Relaxed structures: ZrSe2

The crystal structure of ZrSe2 was changed from P21/c to I41/amd, Pca21 or octahedral (1T). The composition was held, and the atoms and the lattice relaxed within each structure's symmetry.

ZrSe2 (P21/c), relaxed in r2SCAN+D3(BJ):
{"group": "P2_1/c", "cell": {"a": 6.375, "b": 6.723, "c": 6.581, "beta": 98.81}, "sites": [["Se", "4e", 0.0855, 0.1256, 0.8061], ["Se", "4e", 0.4227, 0.7277, 0.9978], ["Zr", "4e", 0.2874, 0.0599, 0.1979]]}

ZrSe2 (P21/c), relaxed in rVV10:
{"group": "P2_1/c", "cell": {"a": 6.495, "b": 6.792, "c": 6.704, "beta": 98.92}, "sites": [["Se", "4e", 0.0833, 0.1296, 0.8098], ["Se", "4e", 0.4222, 0.729, 0.9965], ["Zr", "4e", 0.2876, 0.0617, 0.1994]]}

ZrSe2 (I41/amd), relaxed in rVV10:
{"group": "I4_1/amd", "origin": 2, "cell": {"a": 5.387, "c": 11.182}, "sites": [["Se", "8e", 0, 0.25, 0.1338], ["Zr", "4b", 0, 0.25, 0.375]]}

ZrSe2 (Pca21), relaxed in r2SCAN+D3(BJ):
{"group": "Pca2_1", "cell": {"a": 6.704, "b": 6.38, "c": 6.44}, "sites": [["Se", "4a", 0.1146, 0.9139, 0.1286], ["Se", "4a", 0.2468, 0.4306, 0.9888], ["Zr", "4a", 0.062, 0.7196, 0.7386]]}

ZrSe2 (Pca21), relaxed in rVV10:
{"group": "Pca2_1", "cell": {"a": 6.791, "b": 6.485, "c": 6.548}, "sites": [["Se", "4a", 0.1156, 0.9153, 0.1273], ["Se", "4a", 0.2465, 0.4301, 0.9899], ["Zr", "4a", 0.0635, 0.72, 0.7388]]}

ZrSe2 (P-3m1), relaxed in rVV10:
{"group": "P-3m1", "cell": {"a": 3.822, "c": 6.174}, "sites": [["Se", "2d", "1/3", "2/3", 0.2587], ["Zr", "1a", 0, 0, 0]]}
